Relaxed structures: CaPdF5

In CaPdF5, every Ca atom was replaced by Sr or Ba. Each began in the structure of CaPdF5, and the atoms and the lattice relaxed within its symmetry.

CaPdF5 (Immm), unstable to distortion according to a learned potential, relaxed in PBEsol (VASP):
{"group": "Immm", "cell": {"a": 4.121, "b": 6.368, "c": 8.219}, "sites": [["Ca", "2a", 0, 0, 0], ["F", "2d", 0, 0.5, 0], ["F", "4h", 0, 0.3097, 0.5], ["F", "4i", 0, 0, 0.2638], ["Pd", "2c", 0, 0, 0.5]]}

SrPdF5 (Immm), unstable to distortion according to a learned potential, relaxed in PBEsol (VASP):
{"group": "Immm", "cell": {"a": 4.249, "b": 6.474, "c": 8.545}, "sites": [["F", "2d", 0, 0.5, 0], ["F", "4h", 0, 0.3032, 0.5], ["F", "4i", 0, 0, 0.274], ["Pd", "2c", 0, 0, 0.5], ["Sr", "2a", 0, 0, 0]]}

BaPdF5 (Immm), unstable to distortion according to a learned potential, relaxed in PBEsol (VASP):
{"group": "Immm", "cell": {"a": 4.367, "b": 6.678, "c": 8.853}, "sites": [["Ba", "2a", 0, 0, 0], ["F", "2d", 0, 0.5, 0], ["F", "4h", 0, 0.2931, 0.5], ["F", "4i", 0, 0, 0.2819], ["Pd", "2c", 0, 0, 0.5]]}

SrPdF5 (Immm), held on the lattice of CaPdF5, relaxed in r2SCAN (VASP):
{"group": "Immm", "cell": {"a": 4.141, "b": 6.382, "c": 8.262}, "sites": [["F", "2d", 0, 0.5, 0], ["F", "4h", 0, 0.3058, 0.5], ["F", "4i", 0, 0, 0.2707], ["Pd", "2c", 0, 0, 0.5], ["Sr", "2a", 0, 0, 0]]}

SrPdF5 (Immm), held on the lattice of CaPdF5, relaxed in PBEsol (VASP):
{"group": "Immm", "cell": {"a": 4.121, "b": 6.368, "c": 8.219}, "sites": [["F", "2d", 0, 0.5, 0], ["F", "4h", 0, 0.306, 0.5], ["F", "4i", 0, 0, 0.2702], ["Pd", "2c", 0, 0, 0.5], ["Sr", "2a", 0, 0, 0]]}
